Magnetic moments of BaAgFeF6 (P-31c)

The starting structure is that of LiSrVF6 (P-31c), with V replaced by Fe, Sr replaced by Ba, and Li replaced by Ag.

VASP relaxed the atoms and the lattice in PBE+U, with PBE PAW potentials (F, Fe_pv, Ag, Ba_sv_GW), a 520 eV cutoff, Gaussian smearing of 0.05 eV, U = 5.3 eV on Fe d and 5×5×2 k-points along the computed cell's own vectors. r2SCAN was run once at that geometry, with no U, from the same starting spins. The spins are collinear and spin–orbit coupling is left out, so no moment has an orbital part. An atom's moment is the part within a sphere round it, so the atoms' moments needn't add up to the cell's. In a test, such moments on V to Ni lay typically 0.2 to 0.4 μB from measured ordered moments. In a test, a search of spin orders like the one below ended with antiparallel spins for three in four known antiferromagnets, and with parallel ones for seven in eight ferromagnets.

Computing times, on virtual CPUs of a shared server
Method | k-points | Work | Runs | Total CPU time
PBE+U (VASP) | 5×5×2 | 1 cell of 18 atoms, relaxed | 3 | 68 min
r2SCAN (VASP) | 5×5×2 | 1 cell of 18 atoms, fixed geometry | 1 | 61 min
A total includes any relaxation, mostly from another method's geometry, and further runs for band edges, spin states, other properties or references, whose cells and meshes can differ.

The PBE+U formation energy is against the pure elements, each relaxed by the same method but with no U on Fe. It includes the fitted corrections of Wang et al. (2021) that the Materials Project uses: −0.462 eV for each F and −2.256 eV for each Fe. In a test on known compounds, such values lay typically 0.05 eV per atom from measured enthalpies, and over 0.18 in one case of ten. It doesn't show whether the crystal is stable against other compounds.

The crystal is trigonal, P-31c (No. 163), with a = 5.920 Å, c = 10.588 Å. These and the sites are of the conventional cell, and the computed one has 18 atoms.

Element | Site | Position | Spin moment in PBE+U (μB) | Spin moment in r2SCAN (μB)
F | 12i | 0.0640, 0.3913, 0.3564 | 0.08 | 0.10
Fe | 2c | 1/3, 2/3, 1/4 | 4.43 | 4.29
Ag | 2d | 2/3, 1/3, 1/4 | 0.01 | 0.01
Ba | 2b | 0, 0, 0 | 0.01 | 0.01

Property | Method and value
Net spin moment of the 18-atom cell | PBE+U gives 10.00 μB, r2SCAN gives 10.00 μB
Formation energy | PBE+U gives −2.880 eV/atom
Volume | PBE+U gives 17.85 Å³ per atom

In PBE+U the state given has parallel spins, and a gap at the computed k-points. Its spins started with sizes of 5 μB on Fe. The crystal was first relaxed from a start with parallel spins, and one other pattern of signs was then tried at that geometry. The first state is the one given. The other had antiparallel spins that cancel, and lay within 1 meV per atom of Fe of it, above or below. So small a difference leaves the true order open. The relaxation kept the symmetry of the atoms and their starting spins. Any distortions of under 0.02 Å were then averaged out.